Relaxed structures: InGaO3

In InGaO3, every Ga atom was replaced by Al or Sc. Each began in the structure of InGaO3, and the atoms and the lattice relaxed within its symmetry.

InScO3 (C2/m), held on the lattice of InGaO3, relaxed in PBEsol (VASP):
{"group": "C2/m", "cell": {"a": 11.229, "b": 3.151, "c": 6.758, "beta": 104.31}, "sites": [["In", "4i", 0.1358, 0, 0.8349], ["O", "4i", 0.0197, 0.5, 0.8083], ["O", "4i", 0.1522, 0, 0.527], ["O", "4i", 0.2111, 0, 0.1559], ["Sc", "4i", 0.1502, 0.5, 0.3396]]}
